Trigonal Mg4SnSe2Te3 from first principles

Mg4SnSe2Te3 was derived from Pb4SnSe2Te3 (R3m; itself made from Pb4SnTe5 by substitution) by replacing Pb by Mg.

VASP relaxed the cell in r2SCAN, with PBE PAW potentials (Mg, Se, Sn_d, Te), a 500 eV cutoff, Gaussian smearing of 0.1 eV. That geometry also served for the hybrid HSE06 (VASP). A copy was also relaxed with PBEsol (VASP).

Computing times, on virtual CPUs of a shared AMD EPYC server
Method | k-points | One run
r2SCAN (VASP) | 9×9×9 | 5.3 min on 4 CPUs
PBEsol (VASP) | 9×9×9 | 3.4 min on 2 CPUs
HSE06 (VASP) | 5×5×5 | 30 min on 16 CPUs
One run is the wall time to compute the 10-atom cell from scratch, at fixed geometry with those k-points, plus any analysis of its bands, orbitals and charges, which differs between methods.

Spin-orbit coupling is left out of the properties listed below, though the crystal holds Te.

The crystal is trigonal (R3m). Its primitive cell in JSON:
{"lattice_angstrom": [[-4.1237, 0.0, 0.0], [2.0618, -3.5712, 0.0], [2.0618, 1.1904, 17.0834]], "species": ["Se", "Se", "Sn", "Te", "Te", "Te", "Mg", "Mg", "Mg", "Mg"], "fractional": [[0.0049, 0.5024, 0.5073], [0.7905, 0.8953, 0.6858], [0.9968, 0.9984, 0.9952], [0.4099, 0.705, 0.1149], [0.2109, 0.1054, 0.3163], [0.5837, 0.2918, 0.8755], [0.1834, 0.5917, 0.7751], [0.3977, 0.1989, 0.5966], [0.6122, 0.8061, 0.4183], [0.81, 0.405, 0.215]]}

Sn has 6 Te at 3.14 Å.

Method | Band gap (eV) | Formation energy (eV/atom) | Volume per atom (Å³)
r2SCAN | 0.28 | −0.966 | 25.16
HSE06 | 0.37 | n/a | n/a
PBEsol | 0.00 | −0.842 | 24.65

At 0 K, the machine-learned potential PET-OMAD-S finds no imaginary vibration in a supercell of 40 atoms.